Relaxed structures: CaCl2

Biaxial strain was applied to CaCl2 in the (010) plane. Positive strain is tensile. The atoms and the rest of the lattice relaxed, so that the only stress is the imposed one.

CaCl2 (Pnnm), relaxed in PBE (VASP):
{"group": "Pnnm", "cell": {"a": 6.401, "b": 6.502, "c": 4.196}, "sites": [["Ca", "2a", 0, 0, 0], ["Cl", "4g", 0.2085, 0.8156, 0.5]]}

CaCl2 (Pnnm), -2.4% biaxial strain in the (010) plane, relaxed in PBE (VASP):
{"group": "Pnnm", "cell": {"a": 6.247, "b": 6.669, "c": 4.095}, "sites": [["Ca", "2a", 0, 0, 0], ["Cl", "4g", 0.2281, 0.8297, 0.5]]}

CaCl2 (Pnnm), -1.2% biaxial strain in the (010) plane, relaxed in PBE (CP2K):
{"group": "Pnnm", "cell": {"a": 6.326, "b": 6.543, "c": 4.182}, "sites": [["Ca", "2a", 0, 0, 0], ["Cl", "4g", 0.2279, 0.8348, 0.5]]}

CaCl2 (Pnnm), +1.2% biaxial strain in the (010) plane, relaxed in PBE (CP2K):
{"group": "Pnnm", "cell": {"a": 6.386, "b": 6.48, "c": 4.284}, "sites": [["Ca", "2a", 0, 0, 0], ["Cl", "4g", 0.186, 0.7968, 0.5]]}

CaCl2 (Pnnm), +2.4% biaxial strain in the (010) plane, relaxed in PBE (VASP):
{"group": "Pnnm", "cell": {"a": 6.265, "b": 6.554, "c": 4.297}, "sites": [["Ca", "2a", 0, 0, 0], ["Cl", "4g", 0.2092, 0.8185, 0.5]]}

CaCl2 (Pnnm), +2.4% biaxial strain in the (010) plane, other dimensions held, relaxed in PBE (VASP):
{"group": "Pnnm", "cell": {"a": 6.502, "b": 6.554, "c": 4.297}, "sites": [["Ca", "2a", 0, 0, 0], ["Cl", "4g", 0.1954, 0.8062, 0.5]]}
